Relaxed structures: InVP2Br2

Biaxial strain was applied to InVP2Br2 in the (0001) plane. Positive strain is tensile. Indices refer to the conventional cell of the ordered crystal (P-6m2). The atoms and the rest of the lattice relaxed, so that the only stress is the imposed one.

InVP2Br2 (P-6m2), -1% biaxial strain in the (0001) plane, relaxed in PBE+D3(BJ) (VASP):
{"group": "P-6m2", "cell": {"a": 3.63, "c": 11.781}, "sites": [["Br", "2g", 0, 0, 0.3289], ["In", "1d", "1/3", "2/3", 0.5], ["P", "2h", "1/3", "2/3", 0.0953], ["V", "1a", 0, 0, 0]]}

InVP2Br2 (P-6m2), -0.5% biaxial strain in the (0001) plane, relaxed in PBE+D3(BJ) (VASP):
{"group": "P-6m2", "cell": {"a": 3.648, "c": 11.768}, "sites": [["Br", "2g", 0, 0, 0.3291], ["In", "1d", "1/3", "2/3", 0.5], ["P", "2h", "1/3", "2/3", 0.0951], ["V", "1a", 0, 0, 0]]}

InVP2Br2 (P-6m2), +0.5% biaxial strain in the (0001) plane, relaxed in PBE+D3(BJ) (VASP):
{"group": "P-6m2", "cell": {"a": 3.685, "c": 11.74}, "sites": [["Br", "2g", 0, 0, 0.3296], ["In", "1d", "1/3", "2/3", 0.5], ["P", "2h", "1/3", "2/3", 0.0948], ["V", "1a", 0, 0, 0]]}

InVP2Br2 (P-6m2), +1% biaxial strain in the (0001) plane, relaxed in PBE+D3(BJ) (VASP):
{"group": "P-6m2", "cell": {"a": 3.703, "c": 11.722}, "sites": [["Br", "2g", 0, 0, 0.3299], ["In", "1d", "1/3", "2/3", 0.5], ["P", "2h", "1/3", "2/3", 0.0947], ["V", "1a", 0, 0, 0]]}

InVP2Br2 (P-6m2), +1% biaxial strain in the (0001) plane, other dimensions held, relaxed in PBE+D3(BJ) (VASP):
{"group": "P-6m2", "cell": {"a": 3.703, "c": 11.753}, "sites": [["Br", "2g", 0, 0, 0.3302], ["In", "1d", "1/3", "2/3", 0.5], ["P", "2h", "1/3", "2/3", 0.0944], ["V", "1a", 0, 0, 0]]}
